Relaxed structures: In4GeSb2Te

In In4GeSb2Te, every In atom was replaced by Ga or Tl. Each began in the structure of In4GeSb2Te, and the atoms and the lattice relaxed within its symmetry.

In4GeSb2Te (I-42m), relaxed in optB88-vdW (CP2K):
{"group": "I-42m", "cell": {"a": 6.589, "c": 13.196}, "sites": [["Ge", "2a", 0, 0, 0], ["In", "8i", 0.2292, 0.2292, 0.8775], ["Sb", "4d", 0, 0.5, 0.25], ["Te", "2b", 0, 0, 0.5]]}

Ga4GeSb2Te (I-42m), relaxed in r2SCAN (our DFT code):
{"group": "I-42m", "cell": {"a": 6.051, "c": 12.106}, "sites": [["Ga", "8i", 0.2278, 0.2278, 0.8776], ["Ge", "2a", 0, 0, 0], ["Sb", "4d", 0, 0.5, 0.25], ["Te", "2b", 0, 0, 0.5]]}

Ga4GeSb2Te (I-42m), relaxed in PBEsol (our DFT code):
{"group": "I-42m", "cell": {"a": 6.029, "c": 12.069}, "sites": [["Ga", "8i", 0.2287, 0.2287, 0.8778], ["Ge", "2a", 0, 0, 0], ["Sb", "4d", 0, 0.5, 0.25], ["Te", "2b", 0, 0, 0.5]]}

Tl4GeSb2Te (I-42m), relaxed in PBEsol (our DFT code):
{"group": "I-42m", "cell": {"a": 6.57, "c": 13.221}, "sites": [["Ge", "2a", 0, 0, 0], ["Sb", "4d", 0, 0.5, 0.25], ["Te", "2b", 0, 0, 0.5], ["Tl", "8i", 0.2284, 0.2284, 0.8769]]}

Tl4GeSb2Te (I-42m), relaxed in optB88-vdW (CP2K):
{"group": "I-42m", "cell": {"a": 6.752, "c": 13.587}, "sites": [["Ge", "2a", 0, 0, 0], ["Sb", "4d", 0, 0.5, 0.25], ["Te", "2b", 0, 0, 0.5], ["Tl", "8i", 0.2291, 0.2291, 0.877]]}
